Relaxed structures: K2PtS2

In K2PtS2, every S atom was replaced by O, Se or Te. Each began in the structure of K2PtS2, and the atoms and the lattice relaxed within its symmetry.

K2PtS2 (Cmc21), relaxed in r2SCAN+D3(BJ)-ATM:
{"group": "Cmc2_1", "cell": {"a": 3.614, "b": 11.479, "c": 11.758}, "sites": [["K", "4a", 0, 0.0753, 0.9935], ["K", "4a", 0, 0.3288, 0.7842], ["Pt", "4a", 0, 0.3701, 0.123], ["S", "4a", 0, 0.0536, 0.7302], ["S", "4a", 0, 0.2049, 0.5154]]}

K2PtO2 (Cmc21), relaxed in PBEsol:
{"group": "Cmc2_1", "cell": {"a": 3.187, "b": 10.93, "c": 9.49}, "sites": [["K", "4a", 0, 0.1066, 0.9719], ["K", "4a", 0, 0.3519, 0.7933], ["O", "4a", 0, 0.0269, 0.7112], ["O", "4a", 0, 0.2112, 0.541], ["Pt", "4a", 0, 0.3796, 0.1289]]}

K2PtSe2 (Cmc21), relaxed in PBEsol:
{"group": "Cmc2_1", "cell": {"a": 3.765, "b": 11.872, "c": 12.2}, "sites": [["K", "4a", 0, 0.0715, 0.9976], ["K", "4a", 0, 0.3267, 0.7793], ["Pt", "4a", 0, 0.3694, 0.123], ["Se", "4a", 0, 0.0552, 0.7325], ["Se", "4a", 0, 0.206, 0.5139]]}

K2PtTe2 (Cmc21), relaxed in PBEsol:
{"group": "Cmc2_1", "cell": {"a": 3.983, "b": 12.642, "c": 12.966}, "sites": [["K", "4a", 0, 0.0659, 0.0007], ["K", "4a", 0, 0.3235, 0.7743], ["Pt", "4a", 0, 0.3689, 0.1234], ["Te", "4a", 0, 0.0554, 0.7345], ["Te", "4a", 0, 0.208, 0.5135]]}

K2PtTe2 (Cmc21), relaxed in r2SCAN+D3(BJ)-ATM:
{"group": "Cmc2_1", "cell": {"a": 3.984, "b": 12.653, "c": 12.977}, "sites": [["K", "4a", 0, 0.0642, 0.0001], ["K", "4a", 0, 0.3222, 0.7751], ["Pt", "4a", 0, 0.3685, 0.1233], ["Te", "4a", 0, 0.0536, 0.735], ["Te", "4a", 0, 0.2103, 0.5128]]}

K2PtSe2 (Cmc21), held on the lattice of K2PtS2, relaxed in r2SCAN:
{"group": "Cmc2_1", "cell": {"a": 3.625, "b": 11.57, "c": 11.866}, "sites": [["K", "4a", 0, 0.0669, 0.999], ["K", "4a", 0, 0.3251, 0.7787], ["Pt", "4a", 0, 0.3671, 0.123], ["Se", "4a", 0, 0.0521, 0.7385], ["Se", "4a", 0, 0.2121, 0.5071]]}

K2PtSe2 (Cmc21), held on the lattice of K2PtS2, relaxed in PBEsol:
{"group": "Cmc2_1", "cell": {"a": 3.617, "b": 11.46, "c": 11.742}, "sites": [["K", "4a", 0, 0.068, 0.0005], ["K", "4a", 0, 0.328, 0.7782], ["Pt", "4a", 0, 0.3663, 0.1227], ["Se", "4a", 0, 0.0549, 0.7394], ["Se", "4a", 0, 0.2112, 0.5056]]}
